Crystal record: K3SbO4 (P-43n)

This crystal was built from Ag3AsO4 (P-43n) by replacing As by Sb, then replacing Ag by K.

The geometry is from r2SCAN (VASP, 520 eV cutoff) under symmetry constraints. Single-point runs followed with the hybrid HSE06 (VASP). Values from PBEsol (Quantum ESPRESSO) and the machine-learned potential MACE-MPA-0 follow a separate relaxation.

Computing times, on virtual CPUs of a shared Intel Xeon server
Method | k-points | One run
r2SCAN (VASP) | 5×5×5 | not given
PBEsol (Quantum ESPRESSO) | 5×5×5 | 3.2 min on 6 CPUs
r2SCAN+rVV10 (VASP) | 5×5×5 | not given
HSE06 (VASP) | 3×3×3 | not given
HSE06+BSE (VASP) | 4×4×4 | not given
MACE-MPA-0 | n/a | under 1 s on 1 CPU
One run is the wall time to compute the 16-atom cell from scratch, at fixed geometry with those k-points, plus any analysis of its bands, orbitals and charges, which differs between methods. The time of a method with +BSE in its name includes its semilocal bands and screening, but not the run whose gap it borrows.

Spin-orbit coupling is left out of the properties listed below, though the crystal holds Sb.

Method | Band gap (eV) | Formation energy (eV/atom) | Volume per atom (Å³) | Harmonic-mean electron mass (m_e)
r2SCAN | 3.29 | −1.727 | 20.55 | 0.500
HSE06 | 4.41 | n/a | n/a | n/a
PBEsol | 2.73 | −1.573 | 20.30 | n/a
MACE-MPA-0 | n/a | −1.704 | 21.74 | n/a

In r2SCAN the gap is indirect; the valence edge is mainly O p; the conduction edge is mainly O p, O s and Sb s. Excitons were added by the Bethe-Salpeter equation (HSE06+BSE, in VASP), on r2SCAN bands moved rigidly to the gap of HSE06. In tests, such excitons' binding energies lay 10 to 90% above those of published calculations. The ions are held still. In a polar crystal their screening weakens the real binding, at times severalfold if it is well under 1 eV. The equation's k-mesh and limited bands can put its refractive index 5% off, or 10% near the absorption edge. HSE06's gap is often 1 to 3 eV too narrow in a wide-gap crystal, and about 1 eV in a thin film, which puts the excitons too low by as much, and an index up to 15% too high. In HSE06+BSE, the lowest direct exciton's binding energy is 1.86 eV, the lowest bright exciton's energy is 3.34 eV and the mean refractive index at 589 nm is 1.75. The binding energy counts from the smallest direct gap, and that exciton is dark or weak.

At 0 K, MACE-MPA-0 finds it unstable, with imaginary vibration at the zone centre (down to 39i cm⁻¹).

The crystal is cubic (P-43n). Its primitive cell in extended XYZ format, in Å:
16
Lattice="6.9022 0 0 0 6.9022 0 0 0 6.9022" pbc="T T T"
O 1.093 1.093 1.093
O 4.545 2.358 2.358
O 5.809 5.809 1.093
O 2.358 4.545 2.358
O 1.093 5.809 5.809
O 4.545 4.545 4.545
O 5.809 1.093 5.809
O 2.358 2.358 4.545
Sb 0 0 0
Sb 3.451 3.451 3.451
K 1.726 3.451 0
K 0 1.726 3.451
K 5.177 3.451 0
K 0 5.177 3.451
K 3.451 0 1.726
K 3.451 0 5.177

K has 4 O at 2.67 Å; Sb has 4 O at 1.89 Å.